Triclinic AgHg2GaSe2S2 from first principles

AgHg2GaSe2S2 was modelled from AgHg2InS4 (I-42m) by replacing 50% of the S by Se in an ordered pattern, then rearranging the Se and S atoms into a pattern of space group P1, then replacing In by Ga.

The geometry is from r2SCAN (VASP, 450 eV cutoff). Single-point runs followed with the hybrid HSE06 (VASP). Values from PBEsol (GPAW) follow a separate relaxation.

Computing times, on virtual CPUs of a shared Intel Xeon server
Method | k-points | One run
r2SCAN (VASP) | 4×4×3 | not given
r2SCAN (GPAW) | 4×4×3 | 23 min on 8 CPUs
PBEsol (GPAW) | 4×4×3 | 3.3 min on 8 CPUs
r2SCAN+rVV10 (VASP) | 4×4×3 | not given
TM (VASP) | 4×4×3 | not given
B1WC (VASP) | 2×2×2 | not given
HSE06 (VASP) | 2×2×2 | not given
One run is the wall time to compute the 16-atom cell from scratch, at fixed geometry with those k-points, plus any analysis of its bands, orbitals and charges, which differs between methods. Semilocal runs correct the energies, forces and stresses of HSE06 (VASP) for a coarse k-mesh, and a single run's time leaves them out.

Spin-orbit coupling is left out of the properties listed below, though the crystal holds Hg. The formation energy's elemental references include the S8 molecule. The HSE06 k-mesh is coarse, which can put its gap about 0.1 eV off.

The crystal is triclinic (P1). Its primitive cell in extended XYZ format, in Å:
16
Lattice="-2.9634 2.986 -5.6953 3.0153 -2.9855 -5.7206 -5.9638 -5.9567 0.0259" pbc="T T T"
Se -4.496 -7.379 -6.941
Se -4.499 -1.365 -6.993
Se -4.377 -4.387 -10.141
Se -1.363 -4.481 -7.012
S -1.351 -1.332 -4.409
S -7.27 -4.61 -7.026
S -4.623 -4.595 -4.354
S -1.583 -1.587 -10.084
Ag -2.935 2.728 -5.729
Ag -2.997 -3.006 -5.508
Ga -5.964 -5.93 -5.671
Ga 0.053 -5.906 -5.693
Hg -2.936 -5.95 -8.554
Hg 0.029 -2.914 -2.92
Hg -2.998 -5.936 -2.855
Hg -2.936 0.058 -2.923

Band gap (eV): r2SCAN gives 0.30, HSE06 gives 0.92, PBEsol gives 0.00
Formation energy (eV/atom): r2SCAN gives −0.396, PBEsol gives −0.338
Volume per atom (Å³): r2SCAN gives 25.41, PBEsol gives 24.97
Harmonic-mean electron mass (m_e): r2SCAN gives 0.048

In r2SCAN the gap is direct; the valence edge is mainly Se p, S p and Ag d.

At 0 K, the machine-learned potential PET-OMAD-S finds no imaginary vibration at the zone centre.